SnHgZnTe3 (P3m1)

This crystal was modelled from CdHgZnTe3 (P3m1; itself made from CdTe by substitution) by replacing Cd by Sn.

The geometry is from PBE (Quantum ESPRESSO, 60 Ry cutoff) under symmetry constraints. Single-point runs followed with the hybrid HSE06 (VASP) and r2SCAN (VASP). Values from the machine-learned potential PET-OMAD-S follow a separate relaxation.

Computing times, on virtual CPUs of a shared server
Method | k-points | One run
PBE (Quantum ESPRESSO) | 7×7×3 | 2.5 min on 6 CPUs
r2SCAN (VASP) | 7×7×3 | not given
HSE06 (VASP) | 4×4×2 | not given
PET-OMAD-S | n/a | under 1 s on 1 CPU
One run is the wall time to compute the 6-atom cell from scratch, at fixed geometry with those k-points, plus any analysis of its bands, orbitals and charges, which differs between methods.

A machine-learned potential finds that this structure, once disturbed, distorts and gains at least 72 meV per atom. Spin-orbit coupling is left out of the properties listed below, though the crystal holds Hg and Te.

The crystal is trigonal (P3m1). Its primitive cell in JSON:
{"lattice_angstrom": [[4.5339, 0.0, 0.0], [-2.267, 3.9265, 0.0], [0.0, 0.0, 12.4977]], "species": ["Zn", "Sn", "Te", "Te", "Te", "Hg"], "fractional": [[0.0, 0.0, 0.0146], [0.6667, 0.3333, 0.6681], [0.0, 0.0, 0.7926], [0.6667, 0.3333, 0.3946], [0.3333, 0.6667, 0.0723], [0.3333, 0.6667, 0.3078]]}

Zn has 4 Te at 2.72 to 2.77 Å; Sn has 4 Te at 3.05 to 3.42 Å; Hg has 4 Te at 2.83 to 2.94 Å.

Band gap (eV): PBE gives 0.40, HSE06 gives 0.93, r2SCAN gives 0.63
Formation energy (eV/atom): PBE gives −0.186, PET-OMAD-S gives −0.149
Volume per atom (Å³): PBE gives 37.08, PET-OMAD-S gives 34.67

In PBE the valence edge is mainly Te p.

At 0 K, PET-OMAD-S finds a vibration that is very soft or unstable.